Relaxed structures: In4GaP3As2

One point defect at a time was put into In4GaP3As2: P-on-As antisite (site 2 of 2); In vacancy (next to 3 As and 1 P); P interstitial. The perfect cell has 30 atoms. Its lattice was held, and the atoms relaxed.

In4GaP3As2 (Cm), relaxed in PBE (VASP):
{"group": "Cm", "cell": {"a": 13.991, "b": 4.208, "c": 10.33, "beta": 119.55}, "sites": [["As", "2a", 0.0965, 0.5, 0.6356], ["As", "2a", 0.2868, 0.5, 0.4439], ["Ga", "2a", 0.0933, 0.5, 0.3924], ["In", "2a", 0.0058, 0, 0.0093], ["In", "2a", 0.2033, 0, 0.7987], ["In", "2a", 0.3033, 0.5, 0.1972], ["In", "2a", 0.3954, 0, 0.6041], ["P", "2a", 0.0074, 0, 0.2616], ["P", "2a", 0.2028, 0, 0.0477], ["P", "2a", 0.4054, 0, 0.8595]]}

A neutral P-on-As antisite (site 2 of 2) in In4GaP3As2 (Cm), 30-atom cell, relaxed in PBE (VASP):
30
Lattice="-6.9957 -6.3119 0.0024 -6.9957 6.3119 0.0024 5.0908 0 -8.9886" pbc="T T T"
In -1.883 -2.099 -8.896
In -8.864 0 -8.903
In -1.883 2.099 -8.896
P 0.685 -2.097 -8.578
P -6.298 0 -8.558
P 0.685 2.097 -8.578
In -5.656 -2.114 -7.221
In 1.317 0 -7.215
In -5.656 2.114 -7.221
P -3.134 -2.1 -6.615
P -10.138 0 -6.634
P -3.134 2.1 -6.615
Ga -2.593 -4.215 -5.455
Ga -2.593 4.215 -5.455
Ga -2.629 0 -5.395
As -7.134 -2.099 -4.994
As -0.168 0 -4.985
As -7.134 2.099 -4.994
In -6.444 -4.208 -3.551
In -6.372 0 -3.561
In -6.444 4.208 -3.551
As -3.788 -4.199 -3.269
P -3.785 0 -3.274
As -3.788 4.199 -3.269
In -3.141 -2.055 -1.844
In -10.108 0 -1.808
In -3.141 2.055 -1.844
P -7.62 -4.21 -1.26
P -7.584 0 -1.278
P -7.62 4.21 -1.26

A neutral In vacancy (next to 3 As and 1 P) in In4GaP3As2 (Cm), 30-atom cell, relaxed in PBE (VASP):
29
Lattice="-6.9957 -6.3119 0.0024 -6.9957 6.3119 0.0024 5.0908 0 -8.9886" pbc="T T T"
In -1.9 -2.03 -8.947
In -8.826 0 -8.929
In -1.9 2.03 -8.947
P 0.675 -2.13 -8.545
P -6.259 0 -8.55
P 0.675 2.13 -8.545
In 1.318 0 -7.231
In -5.675 -2.094 -7.131
In -5.675 2.094 -7.131
P -10.133 0 -6.65
P -3.115 -2.094 -6.62
P -3.115 2.094 -6.62
Ga -2.507 -4.223 -5.461
Ga -2.507 4.223 -5.461
Ga -2.646 0 -5.352
As -0.165 0 -4.97
As -7.092 -1.77 -4.86
As -7.092 1.77 -4.86
In -6.452 -4.079 -3.593
In -6.452 4.079 -3.593
As -3.791 -4.205 -3.284
As -4.158 0 -3.338
As -3.791 4.205 -3.284
In -3.15 -1.998 -1.856
In -3.15 1.998 -1.856
In -10.004 0 -1.793
P -7.474 0 -1.462
P -7.62 -4.199 -1.277
P -7.62 4.199 -1.277

A neutral P interstitial in In4GaP3As2 (Cm), 30-atom cell, relaxed in PBE (VASP):
31
Lattice="-6.9957 -6.3119 0.0024 -6.9957 6.3119 0.0024 5.0908 0 -8.9886" pbc="T T T"
In -1.887 -2.17 -8.955
In -8.841 -0.058 -8.841
P 0.642 -1.971 -8.678
In -1.849 2.106 -8.747
P -6.317 0.054 -8.44
P 0.699 2.201 -8.363
In 1.385 0.011 -7.226
In -5.873 2.296 -7.24
In -5.592 -1.97 -7.014
P -3.063 -2.527 -6.674
P -10.114 -0.063 -6.593
P -3.326 2.488 -6.618
Ga -2.207 -0.69 -5.55
P -4.004 0.705 -5.531
Ga -2.562 -4.431 -5.363
Ga -2.598 4.33 -5.305
As -7.153 -2.075 -4.853
As 0.043 -0.138 -4.936
As -7.142 2.032 -4.89
In -6.507 -4.242 -3.527
In -6.371 4.083 -3.428
As -3.846 -4.253 -3.252
In -6.491 -0.014 -3.318
As -3.824 0.126 -3.157
As -3.753 4.217 -3.123
In -3.066 -2.136 -1.872
In -10.192 0.046 -1.686
In -3.13 2.165 -1.601
P -7.604 -4.298 -1.224
P -7.587 4.157 -1.182
P -7.707 0.018 -1.063
